Relaxed structures: LiCl

Hydrostatic pressure was applied to LiCl. The atoms and the lattice relaxed at each pressure.

LiCl (Fm-3m), relaxed in revPBE+D3(BJ) (CP2K):
{"group": "Fm-3m", "cell": {"a": 4.997}, "sites": [["Cl", "4b", 0, 0, 0.5], ["Li", "4a", 0, 0, 0]]}

LiCl (Fm-3m), at 1.5 GPa, relaxed in r2SCAN (VASP):
{"group": "Fm-3m", "cell": {"a": 5.025}, "sites": [["Cl", "4b", 0, 0, 0.5], ["Li", "4a", 0, 0, 0]]}

LiCl (Fm-3m), at 1.5 GPa, relaxed in LDA (Quantum ESPRESSO):
{"group": "Fm-3m", "cell": {"a": 4.908}, "sites": [["Cl", "4b", 0, 0, 0.5], ["Li", "4a", 0, 0, 0]]}

LiCl (Fm-3m), at 1.5 GPa, relaxed in revPBE+D3(BJ) (CP2K):
{"group": "Fm-3m", "cell": {"a": 4.938}, "sites": [["Cl", "4b", 0, 0, 0.5], ["Li", "4a", 0, 0, 0]]}

LiCl (Fm-3m), at 3 GPa, relaxed in revPBE+D3(BJ) (CP2K):
{"group": "Fm-3m", "cell": {"a": 4.888}, "sites": [["Cl", "4b", 0, 0, 0.5], ["Li", "4a", 0, 0, 0]]}

LiCl (Fm-3m), at 4.5 GPa, relaxed in r2SCAN (VASP):
{"group": "Fm-3m", "cell": {"a": 4.924}, "sites": [["Cl", "4b", 0, 0, 0.5], ["Li", "4a", 0, 0, 0]]}

LiCl (Fm-3m), at 4.5 GPa, relaxed in LDA (Quantum ESPRESSO):
{"group": "Fm-3m", "cell": {"a": 4.817}, "sites": [["Cl", "4b", 0, 0, 0.5], ["Li", "4a", 0, 0, 0]]}

LiCl (Fm-3m), at 4.5 GPa, relaxed in revPBE+D3(BJ) (CP2K):
{"group": "Fm-3m", "cell": {"a": 4.843}, "sites": [["Cl", "4b", 0, 0, 0.5], ["Li", "4a", 0, 0, 0]]}

LiCl (Fm-3m), at 6 GPa, relaxed in revPBE+D3(BJ) (CP2K):
{"group": "Fm-3m", "cell": {"a": 4.803}, "sites": [["Cl", "4b", 0, 0, 0.5], ["Li", "4a", 0, 0, 0]]}
